Computed properties of Sr4HfTiO8 (Cmmm)

Sr4HfTiO8 was derived from Sr2SnO4 (Cmce) by replacing Sn by Ti, then replacing 50% of the Ti by Hf in an ordered pattern.

Method
We optimised the atoms and lattice with plane-wave HSE06 in VASP, keeping the symmetry. We then ran SCAN (VASP) on the result. For comparison we relaxed it with r2SCAN (VASP) and the machine-learned potential SevenNet-0.

Computing times, on virtual CPUs of a shared Intel Xeon server
Method | k-points | One run
HSE06 (VASP) | 3×3×3 | 9 min on 16 CPUs
r2SCAN (VASP) | 5×5×5 | 3.9 min on 2 CPUs
SCAN (VASP) | 5×5×5 | 5.5 min on 2 CPUs
mTASK (VASP) | 5×5×5 | 20 min on 2 CPUs
CAM-B3LYP (VASP) | 3×3×3 | 5.5 min on 16 CPUs
SevenNet-0 | n/a | under 1 s on 1 CPU
One run is the wall time to compute the 14-atom cell from scratch, at fixed geometry with those k-points, plus any analysis of its bands, orbitals and charges, which differs between methods. Semilocal runs correct the energies, forces and stresses of HSE06 (VASP) for a coarse k-mesh, and a single run's time leaves them out.

The HSE06 k-mesh is coarse, which can put its gap about 0.05 eV off.

Structure
The crystal is orthorhombic, Cmmm (No. 65), with a = 5.626 Å, b = 12.661 Å, c = 5.624 Å. Its sites are O 8o (0.256, 0, 0.256), 4i (0, 0.1637, 0), 4j (0, 0.3430, 1/2); Sr 4j (0, 0.1477, 1/2), 4i (0, 0.3546, 0); Hf 2a (0, 0, 0); Ti 2c (0, 1/2, 1/2). Hf has 6 O at 2.04 to 2.07 Å; Ti has 6 O at 1.94 to 1.99 Å.

Stability
At 0 K, SevenNet-0 finds it unstable, with imaginary vibration at the zone centre (down to 82i cm⁻¹). Its HSE06 energy of mixing from Sr2TiO4 and Sr2HfO4 in the I4/mmm structure is +3 meV/atom.

Properties
Method | Band gap (eV) | Formation energy (eV/atom) | Volume per atom (Å³)
HSE06 | 4.16 | −3.258 | 14.31
r2SCAN | 3.03 | −3.451 | 14.39
SevenNet-0 | n/a | −3.153 | 14.71
SCAN | 3.07 | n/a | n/a

In HSE06 the gap is direct in this ordered cell; the valence edge is mainly O p; the conduction edge is mainly Ti d and Hf d. CAM-B3LYP typically makes a semiconductor's gap 2.5 eV too wide. The hybrid CAM-B3LYP in the program VASP disagrees on the band gap, giving 7.32 eV.